Relaxed structures: HgZnO2

Films of HgZnO2 with (110) faces were cut to different thicknesses. Each has the bulk's composition, and bare surfaces. Indices refer to the conventional cell of the ordered crystal (I-42d). The in-plane lattice was held at the bulk's, and all atoms relaxed.

HgZnO2 (I-42d), relaxed in r2SCAN (VASP):
{"group": "I-42d", "cell": {"a": 5.012, "c": 9.235}, "sites": [["Hg", "4a", 0, 0, 0], ["O", "8d", 0.1958, 0.75, 0.625], ["Zn", "4b", 0, 0, 0.5]]}

HgZnO2 (I-42d), relaxed in PBEsol (VASP):
{"group": "I-42d", "cell": {"a": 4.983, "c": 9.268}, "sites": [["Hg", "4a", 0, 0, 0], ["O", "8d", 0.1971, 0.75, 0.625], ["Zn", "4b", 0, 0, 0.5]]}

HgZnO2 (I-42d), relaxed in PBEsol+D3(BJ) (SIESTA):
{"group": "I-42d", "cell": {"a": 4.981, "c": 9.035}, "sites": [["Hg", "4a", 0, 0, 0], ["O", "8d", 0.2002, 0.75, 0.625], ["Zn", "4b", 0, 0, 0.5]]}

The (110) surface of HgZnO2 (I-42d), 3.5 Å film, relaxed in r2SCAN (VASP):
8
Lattice="5.8206 0.0251 0 -1.5294 5.6162 0 0 0 15.1354" pbc="T T F"
O 1.229 3.805 6.251
Hg -0.244 2.516 6.672
Zn 1.302 5.483 6.955
O 4.458 0.876 7.172
O 1.548 0.864 7.963
Zn 4.213 5.496 8.18
Hg 2.666 2.529 8.463
O 4.139 3.817 8.885

The (110) surface of HgZnO2 (I-42d), 3.5 Å film, relaxed in PBEsol (VASP):
8
Lattice="5.8218 -0.0014 0 -1.5553 5.6102 0 0 0 15.1354" pbc="T T F"
O 1.239 3.779 6.269
Hg -0.252 2.522 6.714
Zn 1.26 5.457 6.967
O 4.441 0.864 7.198
O 1.53 0.864 7.937
Zn 4.171 5.456 8.168
Hg 2.659 2.521 8.422
O 4.15 3.778 8.866

The (110) surface of HgZnO2 (I-42d), 3.5 Å film, relaxed in PBEsol+D3(BJ) (SIESTA):
8
Lattice="5.728 0.0673 0 -1.464 5.5381 0 0 0 15.1354" pbc="T T F"
O 1.399 3.691 6.351
Hg -0.218 2.54 6.812
Zn 1.244 5.405 6.972
O 4.304 0.942 7.207
O 1.44 0.908 7.928
Zn 4.108 5.439 8.164
Hg 2.646 2.574 8.324
O 4.263 3.725 8.784

The (110) surface of HgZnO2 (I-42d), 5.3 Å film, relaxed in r2SCAN (VASP):
12
Lattice="5.8206 0.0251 0 -1.5294 5.6162 0 0 0 16.8977" pbc="T T F"
O 1.21 3.69 6.214
Hg -0.264 2.37 6.458
Zn 1.269 5.407 6.848
O 4.454 0.744 6.925
O 1.568 0.759 7.941
Zn 5.613 0.183 8.449
Hg 2.579 2.491 8.449
O 3.978 3.927 8.957
O 4.763 1.15 9.973
Zn -0.581 2.975 10.05
Hg 1.937 5.264 10.44
O 1.058 3.491 10.683

The (110) surface of HgZnO2 (I-42d), 5.3 Å film, relaxed in PBEsol (VASP):
12
Lattice="5.8218 -0.0014 0 -1.5553 5.6102 0 0 0 16.8977" pbc="T T F"
O 1.198 3.667 6.207
Hg -0.274 2.358 6.475
O 4.446 0.713 6.926
Zn 1.23 5.374 6.858
O 1.56 0.753 7.928
Zn 5.605 0.163 8.449
Hg 2.567 2.474 8.449
O 3.957 3.905 8.969
O 4.766 1.134 9.971
Zn -0.584 2.99 10.04
Hg 1.921 5.243 10.422
O 1.052 3.476 10.69

The (110) surface of HgZnO2 (I-42d), 5.3 Å film, relaxed in PBEsol+D3(BJ) (SIESTA):
12
Lattice="5.728 0.0673 0 -1.464 5.5381 0 0 0 16.8977" pbc="T T F"
O 1.391 3.599 6.293
Hg -0.197 2.419 6.556
O 4.31 0.919 6.946
Zn 1.283 5.331 6.896
O 1.543 0.699 8.046
Zn 5.454 0.276 8.449
Hg 2.551 2.484 8.449
O 4.003 3.932 8.852
O 4.529 1.206 9.952
Zn -0.531 2.946 10.001
Hg 1.88 5.15 10.341
O 1.167 3.304 10.605

The (110) surface of HgZnO2 (I-42d), 7.0 Å film, relaxed in r2SCAN (VASP):
16
Lattice="5.8206 0.0251 0 -1.5294 5.6162 0 0 0 18.6599" pbc="T T F"
O 1.284 3.695 6.151
Hg -0.229 2.405 6.412
Zn 1.286 5.411 6.792
O 4.441 0.815 6.922
O 1.587 0.817 7.834
Hg 2.669 2.552 8.172
Zn 5.648 0.188 8.391
O 4.155 3.886 8.654
O 4.919 1.078 10.006
Zn 4.883 2.996 10.269
Hg 1.904 5.36 10.488
O 0.822 3.625 10.826
O 3.676 3.624 11.738
Zn 2.05 2.603 11.868
Hg -0.994 5.213 12.248
O 2.049 0.887 12.509

The (110) surface of HgZnO2 (I-42d), 7.0 Å film, relaxed in PBEsol (VASP):
16
Lattice="5.8218 -0.0014 0 -1.5553 5.6102 0 0 0 18.6599" pbc="T T F"
O 1.287 3.673 6.171
Hg -0.236 2.401 6.457
Zn 1.241 5.376 6.831
O 4.418 0.806 6.968
O 1.57 0.815 7.832
Hg 2.664 2.545 8.145
Zn 5.634 0.163 8.416
O 4.177 3.851 8.609
O 4.955 1.046 10.05
Zn 4.857 2.968 10.244
Hg 1.886 5.35 10.515
O 0.792 3.62 10.828
O 3.64 3.611 11.692
Zn 2.019 2.571 11.829
Hg -1.014 5.206 12.203
O 2.065 0.867 12.489

The (110) surface of HgZnO2 (I-42d), 7.0 Å film, relaxed in PBEsol+D3(BJ) (SIESTA):
16
Lattice="5.728 0.0673 0 -1.464 5.5381 0 0 0 18.6599" pbc="T T F"
O 1.375 3.64 6.328
Hg -0.252 2.496 6.715
Zn 1.347 5.319 7.096
O 4.327 0.951 7.19
Hg 2.437 2.631 8.312
O 1.69 0.626 8.39
O 4.186 3.821 8.417
Zn 5.542 0.202 8.572
Zn 4.81 2.972 10.088
O 4.918 1.052 10.243
O 0.958 3.395 10.27
Hg 1.705 5.4 10.348
O 3.595 3.72 11.47
Zn 2.079 2.55 11.564
Hg -0.984 5.265 11.945
O 2.107 0.871 12.332

The (110) surface of HgZnO2 (I-42d), 8.8 Å film, relaxed in r2SCAN (VASP):
20
Lattice="5.8206 0.0251 0 -1.5294 5.6162 0 0 0 20.4222" pbc="T T F"
O 1.255 3.655 6.02
Hg -0.248 2.366 6.307
Zn 1.291 5.364 6.673
O 4.44 0.77 6.816
O 1.596 0.745 7.75
Hg 2.628 2.502 8.123
Zn 5.649 0.172 8.296
O 4.057 3.881 8.644
O 4.839 1.049 9.894
Zn 4.869 2.976 10.211
Hg 1.877 5.251 10.211
O 0.897 3.493 10.528
O 3.78 3.516 11.779
Zn 1.958 2.947 12.126
Hg -1.093 5.236 12.299
O 1.853 1.084 12.672
O 1.059 3.952 13.606
Zn 3.141 0.17 13.749
Hg -0.201 2.428 14.116
O 4.778 0.661 14.402

The (110) surface of HgZnO2 (I-42d), 8.8 Å film, relaxed in PBEsol (VASP):
20
Lattice="5.8218 -0.0014 0 -1.5553 5.6102 0 0 0 20.4222" pbc="T T F"
O 1.258 3.651 6.067
Hg -0.254 2.382 6.373
Zn 1.257 5.354 6.727
O 4.428 0.774 6.877
O 1.583 0.752 7.773
Hg 2.612 2.508 8.132
Zn 5.646 0.148 8.332
O 4.08 3.848 8.633
O 4.868 1.01 9.954
Zn 4.859 2.945 10.211
Hg 1.859 5.227 10.211
O 0.904 3.454 10.468
O 3.781 3.455 11.789
Zn 1.943 2.934 12.09
Hg -1.142 5.228 12.29
O 1.832 1.078 12.649
O 1.014 3.941 13.545
Zn 3.131 0.162 13.696
Hg -0.23 2.414 14.049
O 4.772 0.616 14.355
